Ba6V5PtO18 (P1)

The starting structure is that of Ba6Ti5PtO18 (P3m1), with Ti replaced by V.

VASP relaxed the atoms and the lattice in PBE+U, with PBE PAW potentials (O, V_pv, Ba_sv_GW, Pt), a 520 eV cutoff, Gaussian smearing of 0.05 eV, U = 3.25 eV on V d and 5×5×2 k-points along the computed cell's own vectors. The spins are collinear and spin–orbit coupling is left out, so no moment has an orbital part. An atom's moment is the part within a sphere round it, so the atoms' moments needn't add up to the cell's. In a test, such moments on V to Ni lay typically 0.2 to 0.4 μB from measured ordered moments. In a test, a search of spin orders like the one below ended with antiparallel spins for three in four known antiferromagnets, and with parallel ones for seven in eight ferromagnets.

Computing times, on virtual CPUs of a shared server
Method | k-points | Work | Runs | Total CPU time
PBE+U (VASP) | 5×5×2 | 1 cell of 30 atoms, relaxed | 32 | 51 h
A total includes any relaxation, mostly from another method's geometry, and further runs for band edges, spin states, other properties or references, whose cells and meshes can differ.

The PBE+U formation energy is against the pure elements, each relaxed by the same method but with no U on V. It includes the fitted corrections of Wang et al. (2021) that the Materials Project uses: −0.687 eV for each O and −1.700 eV for each V. In a test on known compounds, such values lay typically 0.05 eV per atom from measured enthalpies, and over 0.18 in one case of ten. It doesn't show whether the crystal is stable against other compounds.

The crystal is triclinic (P1). Its 30-atom cell in POSCAR format:
Ba6V5PtO18
1.0
5.7466 -0.0018 0.0218
-2.8749 4.9947 0.0085
0.0535 0.0552 14.1526
O V Ba Pt
18 5 6 1
Direct
0.5046 0.0035 0.5805
0.5178 0.5007 0.5854
0.0274 0.5094 0.5814
0.181 0.3269 0.4255
0.1638 0.8105 0.4174
0.6557 0.8214 0.4256
0.1524 0.3213 0.0845
0.1507 0.8355 0.0823
0.6749 0.842 0.0845
0.492 0.999 0.9209
0.4925 0.4956 0.9226
0.9823 0.4893 0.9165
0.8198 0.6388 0.7512
0.8204 0.1934 0.7463
0.3756 0.1912 0.7534
0.8426 0.6994 0.2449
0.8466 0.1467 0.2478
0.2935 0.1438 0.245
0.3357 0.6718 0.5022
0.3335 0.6691 0.9948
0.6706 0.3392 0.6561
0.6704 0.3414 0.8459
0.992 0.9966 0.1453
0.0067 0.0053 0.5906
0.6651 0.328 0.4103
0.6589 0.3306 0.0886
0.9986 0.0018 0.8956
0.3391 0.675 0.7478
0.3265 0.6589 0.2549
0.9969 0.9945 0.3415

Spin moments in μB, in the same order of atoms:
PBE+U: 0.01 −0.04 −0.03 0.01 0.01 −0.03 −0.02 −0.02 −0.02 −0.02 −0.02 −0.04 −0.01 −0.03 −0.03 0.00 −0.01 0.00 1.02 1.81 1.01 1.05 0.15 0.00 0.00 0.00 0.00 0.00 0.00 0.00

Net spin moment of the 30-atom cell: PBE+U gives 5.00 μB
Formation energy: PBE+U gives −2.741 eV/atom
Volume: PBE+U gives 13.54 Å³ per atom

In PBE+U the state given has parallel spins, and a gap at the computed k-points. Its spins started with sizes of 3 μB on V. The crystal was first relaxed from a start with parallel spins, and two other patterns of signs were then tried at that geometry. The first state was taken further. The nearest other had antiparallel spins that don't cancel, with a net moment of 3.00 μB for this cell, and lay 9 meV per atom of V above it. So small a difference leaves the true order open. While the symmetry was kept, the lowest of these states had partly filled d levels and no gap. So it was relaxed again with no symmetry, which lets the d orbitals fill otherwise. That lowered it by 22 meV per atom, and gave the structure and values here. The orders weren't compared again. Any distortions of under 0.02 Å were then averaged out. The crystal started in the space group P3m1 and ended in P1. That change may belong to this one state at 0 K, and need not be seen in a sample.